LaPt2Zn (P63/mmc)

This crystal was modelled from LaNi2Zn (P63/mmc) by replacing Ni by Pt.

How was it computed?
PBEsol: plane-wave DFT (VASP), gave the structure
MACE-MPA-0: machine-learned potential, relaxed for itself

Computing times, on virtual CPUs of a shared server
Method | k-points | One run
PBEsol (VASP) | 7×7×2 | 3 min on 12 CPUs
MACE-MPA-0 | n/a | under 1 s on 1 CPU
One run is the wall time to compute the 24-atom cell from scratch, at fixed geometry with those k-points, plus any analysis of its bands, orbitals and charges, which differs between methods.

The density of states is a broadened average over interpolated bands, and can be 20% or more from the value at the Fermi level itself. A review of the runs doubts the density of states, as the average over energy may be far from the value at the Fermi level itself, and can even change the other way.

Where are the atoms?
Hexagonal, P63/mmc (No. 194), with a = 5.549 Å, c = 16.560 Å
Pt 12k (0.1673, 0.3346, 0.1265)
Zn 2b (0, 0, 1/4), 2c (1/3, 2/3, 1/4), 2a (0, 0, 0)
La 2d (2/3, 1/3, 1/4), 4f (2/3, 1/3, 0.0401)

What does the calculation predict?
Formation energy (eV/atom): PBEsol gives −0.912, MACE-MPA-0 gives −0.928
Volume per atom (Å³): PBEsol gives 18.40, MACE-MPA-0 gives 19.35
Bulk modulus (GPa): MACE-MPA-0 gives 125
Density of states within 0.4 eV of E_F (states/eV per atom): PBEsol gives 0.46

It has no band gap in PBEsol, and the states at the Fermi level are mainly Pt d, Pt p and La d.

What is known of its stability?
At 0 K, MACE-MPA-0 finds no imaginary vibration at the zone centre.